Relaxed structures: Hf2TaS2Se4

Biaxial strain was applied to a sheet of Hf2TaS2Se4 in its plane. Positive strain is tensile. Only the atoms relaxed in the strained cells.

A sheet of Hf2TaS2Se4, relaxed in PBEsol (VASP):
9
Lattice="9.435 -0.0019 0 -0.6722 3.4993 0 0 0 16.2612" pbc="T T F"
Se 2.007 0.385 6.5
Se 4.79 2.734 6.508
S 8.05 1.546 6.662
Ta 6.106 1.173 8.124
Hf 2.708 2.334 8.126
Hf 8.698 3.485 8.125
S 6.671 3.096 9.567
Se 4.124 0.792 9.745
Se 0.661 1.941 9.762

A sheet of Hf2TaS2Se4, -0.75% biaxial strain in its plane, relaxed in PBEsol (VASP):
9
Lattice="9.3644 -0.0019 0 -0.6671 3.4731 0 0 0 16.2612" pbc="T T F"
Se 1.993 0.383 6.487
Se 4.752 2.714 6.497
S 7.991 1.535 6.651
Ta 6.058 1.164 8.124
Hf 2.687 2.317 8.127
Hf 8.636 3.459 8.123
S 6.622 3.073 9.577
Se 4.091 0.786 9.757
Se 0.655 1.927 9.774

A sheet of Hf2TaS2Se4, +0.75% biaxial strain in its plane, relaxed in PBEsol (VASP):
9
Lattice="9.5059 -0.0019 0 -0.6772 3.5256 0 0 0 16.2612" pbc="T T F"
Se 2.02 0.388 6.513
Se 4.828 2.755 6.519
S 8.11 1.558 6.673
Ta 6.154 1.182 8.124
Hf 2.729 2.352 8.124
Hf 8.761 3.511 8.127
S 6.719 3.118 9.557
Se 4.157 0.798 9.733
Se 0.666 1.956 9.75

A sheet of Hf2TaS2Se4, +1.5% biaxial strain in its plane, relaxed in PBEsol (VASP):
9
Lattice="9.5767 -0.0019 0 -0.6823 3.5519 0 0 0 16.2612" pbc="T T F"
Se 2.034 0.391 6.526
Se 4.865 2.776 6.529
S 8.169 1.569 6.684
Ta 6.202 1.191 8.123
Hf 2.75 2.37 8.123
Hf 8.823 3.536 8.129
S 6.767 3.141 9.547
Se 4.19 0.805 9.72
Se 0.671 1.97 9.738
